Relaxed structures: WS2

Biaxial strain was applied to WS2 in the (0001) plane. Positive strain is tensile. The atoms and the rest of the lattice relaxed, so that the only stress is the imposed one.

WS2 (R3m), -2.4% biaxial strain in the (0001) plane, relaxed in rev-vdW-DF2 (Quantum ESPRESSO):
{"group": "R3m", "cell": {"a": 3.098, "c": 18.805}, "sites": [["S", "3a", 0, 0, 0.2487], ["S", "3a", 0, 0, 0.4194], ["W", "3a", 0, 0, 0.0007]]}

WS2 (R3m), -2.4% biaxial strain in the (0001) plane, relaxed in r2SCAN+D3(BJ) (VASP):
{"group": "R3m", "cell": {"a": 3.095, "c": 18.789}, "sites": [["S", "3a", 0, 0, 0.2496], ["S", "3a", 0, 0, 0.4185], ["W", "3a", 0, 0, 0.0007]]}

WS2 (R3m), -1.2% biaxial strain in the (0001) plane, relaxed in rev-vdW-DF2 (Quantum ESPRESSO):
{"group": "R3m", "cell": {"a": 3.136, "c": 18.672}, "sites": [["S", "3a", 0, 0, 0.5808], ["S", "3a", 0, 0, 0.7512], ["W", "3a", 0, 0, 0.9993]]}

WS2 (R3m), -1.2% biaxial strain in the (0001) plane, relaxed in r2SCAN+D3(BJ) (VASP):
{"group": "R3m", "cell": {"a": 3.133, "c": 18.672}, "sites": [["S", "3a", 0, 0, 0.2498], ["S", "3a", 0, 0, 0.4183], ["W", "3a", 0, 0, 0.0007]]}

WS2 (R3m), +1.2% biaxial strain in the (0001) plane, relaxed in rev-vdW-DF2 (Quantum ESPRESSO):
{"group": "R3m", "cell": {"a": 3.212, "c": 18.409}, "sites": [["S", "3a", 0, 0, 0.2491], ["S", "3a", 0, 0, 0.4189], ["W", "3a", 0, 0, 0.0007]]}

WS2 (R3m), +1.2% biaxial strain in the (0001) plane, relaxed in r2SCAN+D3(BJ) (VASP):
{"group": "R3m", "cell": {"a": 3.209, "c": 18.444}, "sites": [["S", "3a", 0, 0, 0.2501], ["S", "3a", 0, 0, 0.4179], ["W", "3a", 0, 0, 0.0007]]}

WS2 (R3m), +2.4% biaxial strain in the (0001) plane, relaxed in rev-vdW-DF2 (Quantum ESPRESSO):
{"group": "R3m", "cell": {"a": 3.25, "c": 18.283}, "sites": [["S", "3a", 0, 0, 0.2492], ["S", "3a", 0, 0, 0.4188], ["W", "3a", 0, 0, 0.0007]]}

WS2 (R3m), +2.4% biaxial strain in the (0001) plane, relaxed in r2SCAN+D3(BJ) (VASP):
{"group": "R3m", "cell": {"a": 3.247, "c": 18.333}, "sites": [["S", "3a", 0, 0, 0.2503], ["S", "3a", 0, 0, 0.4177], ["W", "3a", 0, 0, 0.0007]]}

WS2 (R3m), +2.4% biaxial strain in the (0001) plane, other dimensions held, relaxed in rev-vdW-DF2 (Quantum ESPRESSO):
{"group": "R3m", "cell": {"a": 3.25, "c": 18.538}, "sites": [["S", "3a", 0, 0, 0.2503], ["S", "3a", 0, 0, 0.4177], ["W", "3a", 0, 0, 0.0007]]}

WS2 (R3m), +2.4% biaxial strain in the (0001) plane, other dimensions held, relaxed in r2SCAN+D3(BJ) (VASP):
{"group": "R3m", "cell": {"a": 3.247, "c": 18.558}, "sites": [["S", "3a", 0, 0, 0.2513], ["S", "3a", 0, 0, 0.4168], ["W", "3a", 0, 0, 0.0007]]}
